Relaxed structures: SiSe2

The amount of Al in strained SiSe2 was varied, by putting it in place of one Si atom in cells of 36, 24 and 12 atoms. In each cell the atoms and the lattice normal to the strained plane relaxed.

SiSe2 (Ibam), under +1% of biaxial strain in the (100) plane, relaxed in rev-vdW-DF2 (VASP):
{"group": "Ibam", "cell": {"a": 5.941, "b": 9.511, "c": 5.953}, "sites": [["Se", "8j", 0.2197, 0.1254, 0], ["Si", "4a", 0, 0, 0.25]]}

Al substituting for Si in SiSe2 (Ibam), under +1% of biaxial strain in the (100) plane, 8.33% Al, spin-polarized, relaxed in rev-vdW-DF2 (VASP):
36
Lattice="-4.7525 -8.9299 -2.9369 4.7566 -8.9277 2.9369 -9.5121 -0.0022 5.8797" pbc="T T T"
Se -3.535 -5.912 -1.651
Se -3.511 -11.775 -1.61
Se -5.942 -8.875 -1.629
Si 0.004 -16.329 0
Si 0.003 -13.359 0
Si 0.002 -10.384 0
Si 0.002 -7.397 0
Al 0.001 -4.432 0
Si 0 -1.466 0
Se -1.161 -11.877 1.332
Se -8.334 -8.964 1.325
Se 1.221 -8.91 1.28
Se -1.229 -6.017 1.339
Se -3.564 -14.916 1.631
Se -5.932 -11.944 1.622
Se -3.55 -8.967 1.644
Se -5.913 -5.987 1.605
Se -3.543 -3.01 1.65
Si -4.752 -16.407 2.94
Si -4.753 -13.428 2.94
Si -4.754 -10.45 2.94
Si -4.754 -7.477 2.94
Si -4.755 -4.499 2.94
Si -4.756 -1.525 2.94
Se -5.941 -14.916 4.249
Se -5.958 -8.968 4.235
Se -5.968 -3.01 4.229
Se -3.574 -11.944 4.258
Se -3.596 -5.987 4.275
Se -8.346 -11.879 4.547
Se -8.28 -6.019 4.541
Se -1.174 -8.962 4.555
Se -10.729 -8.913 4.6
Se -5.996 -11.776 7.49
Se -3.566 -8.875 7.509
Se -5.975 -5.913 7.531

Al substituting for Si in SiSe2 (Ibam), under +1% of biaxial strain in the (100) plane, 12.5% Al, relaxed in rev-vdW-DF2 (VASP):
{"group": "F222", "cell": {"a": 11.654, "b": 11.905, "c": 19.022}, "sites": [["Al", "4d", 0.25, 0.25, 0.75], ["Se", "16k", 0.1115, 0.1248, 0.9368], ["Se", "16k", 0.1124, 0.1254, 0.4378], ["Se", "16k", 0.1341, 0.1169, 0.686], ["Se", "16k", 0.1375, 0.1261, 0.1877], ["Si", "4a", 0, 0, 0], ["Si", "4b", 0, 0, 0.5], ["Si", "4c", 0.25, 0.25, 0.25], ["Si", "8f", 0, 0.2499, 0], ["Si", "8i", 0.25, 0.0017, 0.75]]}

Al substituting for Si in SiSe2 (Ibam), under +1% of biaxial strain in the (100) plane, 25% Al, relaxed in rev-vdW-DF2 (VASP):
{"group": "P222", "cell": {"a": 5.682, "b": 5.953, "c": 9.511}, "sites": [["Al", "1a", 0, 0, 0], ["Se", "4u", 0.2375, 0.2643, 0.8714], ["Se", "4u", 0.2705, 0.2496, 0.3742], ["Si", "1c", 0, 0.5, 0], ["Si", "1f", 0.5, 0, 0.5], ["Si", "1h", 0.5, 0.5, 0.5]]}
